Relaxed structures: ZnSe

In ZnSe, a fraction x of the Zn atoms was replaced by Mg. Every composition used one cell of 8 atoms with 4 of these sites, and the atoms and the lattice relaxed.

ZnSe (F-43m), relaxed in PBE+D3(BJ) (SIESTA):
{"group": "F-43m", "cell": {"a": 5.715}, "sites": [["Se", "4d", 0.25, 0.25, 0.75], ["Zn", "4a", 0, 0, 0]]}

MgZnSe2 (P-4m2), relaxed in PBE+D3(BJ) (SIESTA):
{"group": "P-4m2", "cell": {"a": 4.128, "c": 5.86}, "sites": [["Mg", "1a", 0, 0, 0], ["Se", "2g", 0, 0.5, 0.74], ["Zn", "1c", 0.5, 0.5, 0.5]]}

Mg3ZnSe4 (P-43m), relaxed in PBEsol (VASP):
{"group": "P-43m", "cell": {"a": 5.863}, "sites": [["Mg", "3d", 0, 0, 0.5], ["Se", "4e", 0.2573, 0.2573, 0.2573], ["Zn", "1b", 0.5, 0.5, 0.5]]}

MgSe (F-43m), relaxed in PBE+D3(BJ) (SIESTA):
{"group": "F-43m", "cell": {"a": 5.965}, "sites": [["Mg", "4a", 0, 0, 0], ["Se", "4d", 0.25, 0.25, 0.75]]}
